Relaxed structures: Ba2ZrTiO6

Biaxial strain was applied to Ba2ZrTiO6 in the (110) plane. Positive strain is tensile. Indices refer to the conventional cell of the ordered crystal (P4/mmm). On the cubic axes of the simpler crystal in which Ti and Zr aren't told apart, (110) is of the type {100}. The atoms and the rest of the lattice relaxed, so that the only stress is the imposed one.

Ba2ZrTiO6 (P4/mmm), unstable to distortion according to a learned potential, relaxed in PBE (VASP):
{"group": "P4/mmm", "cell": {"a": 5.83, "c": 4.16}, "sites": [["Ba", "2e", 0, 0.5, 0.5], ["O", "1b", 0, 0, 0.5], ["O", "1d", 0.5, 0.5, 0.5], ["O", "4j", 0.2423, 0.2423, 0], ["Ti", "1a", 0, 0, 0], ["Zr", "1c", 0.5, 0.5, 0]]}

Ba2ZrTiO6 (P4/mmm), -0.8% biaxial strain in the (110) plane, relaxed in PBE (VASP):
{"group": "Cmmm", "cell": {"a": 8.179, "b": 8.289, "c": 4.126}, "sites": [["Ba", "4f", 0.25, 0.25, 0.5], ["O", "2c", 0, 0.5, 0.5], ["O", "2d", 0, 0, 0.5], ["O", "4g", 0.242, 0, 0], ["O", "4i", 0, 0.2426, 0], ["Ti", "2a", 0, 0, 0], ["Zr", "2b", 0, 0.5, 0]]}

Ba2ZrTiO6 (P4/mmm), -1.6% biaxial strain in the (110) plane, relaxed in PBE (VASP):
{"group": "Cmmm", "cell": {"a": 8.113, "b": 8.334, "c": 4.093}, "sites": [["Ba", "4f", 0.25, 0.25, 0.5], ["O", "2c", 0, 0.5, 0.5], ["O", "2d", 0, 0, 0.5], ["O", "4g", 0.2417, 0, 0], ["O", "4i", 0, 0.243, 0], ["Ti", "2a", 0, 0, 0], ["Zr", "2b", 0, 0.5, 0]]}

Ba2ZrTiO6 (P4/mmm), -2.4% biaxial strain in the (110) plane, relaxed in PBE (VASP):
{"group": "Cmmm", "cell": {"a": 8.047, "b": 8.382, "c": 4.06}, "sites": [["Ba", "4f", 0.25, 0.25, 0.5], ["O", "2c", 0, 0.5, 0.5], ["O", "2d", 0, 0, 0.5], ["O", "4g", 0.2415, 0, 0], ["O", "4i", 0, 0.2433, 0], ["Ti", "2a", 0, 0, 0], ["Zr", "2b", 0, 0.5, 0]]}

Ba2ZrTiO6 (P4/mmm), -2.4% biaxial strain in the (110) plane, other dimensions held, relaxed in PBE (VASP):
{"group": "Cmmm", "cell": {"a": 8.047, "b": 8.245, "c": 4.06}, "sites": [["Ba", "4f", 0.25, 0.25, 0.5], ["O", "2c", 0, 0.5, 0.5], ["O", "2d", 0, 0, 0.5], ["O", "4g", 0.2417, 0, 0], ["O", "4i", 0, 0.2427, 0], ["Ti", "2a", 0, 0, 0], ["Zr", "2b", 0, 0.5, 0]]}
